Relaxed structures: C7H5N

In C7H5N, every N atom was replaced by P, As or Sb. Each began in the structure of C7H5N, and the atoms and the lattice relaxed within its symmetry.

C7H5N (Pc), relaxed in r2SCAN+D3(BJ) (our DFT code):
{"group": "Pc", "cell": {"a": 3.737, "b": 5.882, "c": 12.042, "beta": 95.38}, "sites": [["C", "2a", 0.0924, 0.0077, 0.6951], ["C", "2a", 0.1591, 0.2833, 0.5518], ["C", "2a", 0.2122, 0.2223, 0.6648], ["C", "2a", 0.3843, 0.3758, 0.7431], ["C", "2a", 0.537, 0.4885, 0.3061], ["C", "2a", 0.8904, 0.0561, 0.0033], ["C", "2a", 0.9305, 0.1326, 0.1128], ["H", "2a", 0.1253, 0.0475, 0.2814], ["H", "2a", 0.2487, 0.4484, 0.525], ["H", "2a", 0.6829, 0.3669, 0.3594], ["H", "2a", 0.7631, 0.1616, 0.937], ["H", "2a", 0.8336, 0.2988, 0.1341], ["N", "2a", 0.0021, 0.1489, 0.473]]}

C7H5N (Pc), relaxed in rVV10 (our DFT code):
{"group": "Pc", "cell": {"a": 3.758, "b": 5.88, "c": 12.007, "beta": 95.04}, "sites": [["C", "2a", 0.0925, 0.0046, 0.6957], ["C", "2a", 0.1596, 0.2827, 0.5512], ["C", "2a", 0.2136, 0.2205, 0.6651], ["C", "2a", 0.3871, 0.3741, 0.7438], ["C", "2a", 0.5412, 0.4894, 0.307], ["C", "2a", 0.8874, 0.0586, 0.0025], ["C", "2a", 0.9284, 0.1357, 0.1129], ["H", "2a", 0.1251, 0.0515, 0.2826], ["H", "2a", 0.2497, 0.4488, 0.524], ["H", "2a", 0.688, 0.3665, 0.3601], ["H", "2a", 0.7587, 0.1643, 0.9359], ["H", "2a", 0.8303, 0.3028, 0.1346], ["N", "2a", 0.0002, 0.1481, 0.4717]]}

C7H5P (Pc), relaxed in r2SCAN+D3(BJ) (our DFT code):
{"group": "Pc", "cell": {"a": 3.885, "b": 5.711, "c": 13.963, "beta": 93.79}, "sites": [["C", "2a", 0.0737, 0.0262, 0.1824], ["C", "2a", 0.2115, 0.2692, 0.5636], ["C", "2a", 0.2143, 0.1905, 0.6586], ["C", "2a", 0.3663, 0.3354, 0.7327], ["C", "2a", 0.4997, 0.464, 0.7928], ["C", "2a", 0.8974, 0.1333, 0.0168], ["C", "2a", 0.9238, 0.1789, 0.1145], ["H", "2a", 0.0837, 0.076, 0.2574], ["H", "2a", 0.326, 0.4388, 0.5512], ["H", "2a", 0.6239, 0.4188, 0.3435], ["H", "2a", 0.7746, 0.2625, 0.9689], ["H", "2a", 0.8225, 0.3422, 0.1405], ["P", "2a", 0.0442, 0.1185, 0.4642]]}

C7H5P (Pc), relaxed in rVV10 (our DFT code):
{"group": "Pc", "cell": {"a": 3.887, "b": 5.724, "c": 13.836, "beta": 93.72}, "sites": [["C", "2a", 0.0718, 0.0242, 0.183], ["C", "2a", 0.2131, 0.2726, 0.5628], ["C", "2a", 0.2153, 0.1931, 0.6592], ["C", "2a", 0.3696, 0.3372, 0.7344], ["C", "2a", 0.5059, 0.4659, 0.7953], ["C", "2a", 0.8935, 0.1311, 0.0149], ["C", "2a", 0.9194, 0.1768, 0.114], ["H", "2a", 0.0816, 0.0748, 0.2591], ["H", "2a", 0.3289, 0.4426, 0.55], ["H", "2a", 0.6337, 0.4169, 0.3465], ["H", "2a", 0.7691, 0.2597, 0.9659], ["H", "2a", 0.8155, 0.3402, 0.1406], ["P", "2a", 0.0442, 0.1217, 0.4615]]}

C7H5P (Pc), relaxed in HSE06+D3 (VASP):
{"group": "Pc", "cell": {"a": 4.036, "b": 5.799, "c": 13.965, "beta": 95.85}, "sites": [["C", "2a", 0.0834, 0.0192, 0.183], ["C", "2a", 0.2017, 0.2674, 0.5627], ["C", "2a", 0.2174, 0.1922, 0.6581], ["C", "2a", 0.3756, 0.3364, 0.7318], ["C", "2a", 0.5115, 0.4641, 0.7913], ["C", "2a", 0.8859, 0.1255, 0.0178], ["C", "2a", 0.9253, 0.1692, 0.1157], ["H", "2a", 0.1035, 0.0669, 0.2583], ["H", "2a", 0.3124, 0.4334, 0.5494], ["H", "2a", 0.6369, 0.4195, 0.3419], ["H", "2a", 0.7565, 0.2519, 0.9703], ["H", "2a", 0.8273, 0.3283, 0.1425], ["P", "2a", 0.0243, 0.1187, 0.4643]]}

C7H5As (Pc), relaxed in rVV10 (our DFT code):
{"group": "Pc", "cell": {"a": 3.938, "b": 5.672, "c": 14.283, "beta": 96.27}, "sites": [["As", "2a", 0.0632, 0.0955, 0.4567], ["C", "2a", 0.0637, 0.0311, 0.1805], ["C", "2a", 0.2159, 0.1841, 0.6579], ["C", "2a", 0.2303, 0.2613, 0.565], ["C", "2a", 0.3663, 0.3304, 0.733], ["C", "2a", 0.4999, 0.4609, 0.7937], ["C", "2a", 0.8923, 0.1645, 0.0173], ["C", "2a", 0.9135, 0.1923, 0.1144], ["H", "2a", 0.0655, 0.0742, 0.2549], ["H", "2a", 0.353, 0.4301, 0.5545], ["H", "2a", 0.6233, 0.4198, 0.3448], ["H", "2a", 0.7688, 0.301, 0.9717], ["H", "2a", 0.806, 0.3516, 0.1426]]}

C7H5Sb (Pc), relaxed in HSE06+D3 (VASP):
{"group": "Pc", "cell": {"a": 4.125, "b": 5.875, "c": 15.343, "beta": 103.13}, "sites": [["C", "2a", 0.0865, 0.0615, 0.177], ["C", "2a", 0.2099, 0.2199, 0.5684], ["C", "2a", 0.2218, 0.1441, 0.655], ["C", "2a", 0.3869, 0.2873, 0.7269], ["C", "2a", 0.5293, 0.4144, 0.7845], ["C", "2a", 0.8561, 0.2154, 0.025], ["C", "2a", 0.9205, 0.224, 0.1173], ["H", "2a", 0.1141, 0.0965, 0.2476], ["H", "2a", 0.325, 0.3829, 0.5617], ["H", "2a", 0.6574, 0.469, 0.3335], ["H", "2a", 0.7215, 0.3567, 0.9881], ["H", "2a", 0.8337, 0.3724, 0.1477], ["Sb", "2a", 0.9988, 0.0463, 0.4544]]}
